Crystal record: La2SbBi (R-3m)

The starting structure is that of LaBi (Fm-3m), with 1/2 of the Bi replaced by Sb in one ordered arrangement.

We optimised the atoms and lattice with plane-wave PBEsol in VASP, keeping the symmetry. For comparison we relaxed it with the machine-learned potential PET-OMat-S.

Computing times, on virtual CPUs of a shared server
Method | k-points | One run
PBEsol (VASP) | 9×9×9 | 3 min on 1 CPU
PET-OMat-S | n/a | under 1 s on 1 CPU
One run is the wall time to compute the 4-atom cell from scratch, at fixed geometry with those k-points, plus any analysis of its bands, orbitals and charges, which differs between methods.

The density of states is a broadened average over interpolated bands, and can be 20% or more from the value at the Fermi level itself. The Fermi velocity is from interpolated bands, which at times puts it 10 to 20% too low.

The crystal is trigonal (R-3m). Its primitive cell in POSCAR format:
La2SbBi
1.0
-4.5975 0 0
2.2987 -3.9815 0
2.2987 1.3272 7.5077
Sb La Bi
1 2 1
Direct
0 0.5 0.5
0.5031 0.7516 0.2547
0.4969 0.2484 0.7453
0 0 0

Formation energy (eV/atom): PBEsol gives −1.158, PET-OMat-S gives −1.149
Volume per atom (Å³): PBEsol gives 34.36, PET-OMat-S gives 36.03
Bulk modulus (GPa): PET-OMat-S gives 48
Density of states at E_F (states/eV per atom): PBEsol gives 0.16
Mean Fermi velocity (10⁵ m/s): PBEsol gives 5.1

It has no band gap in PBEsol, and the states at the Fermi level are mainly La d, Bi p and La f.

At 0 K, PET-OMat-S finds no imaginary vibration in a supercell of 32 atoms.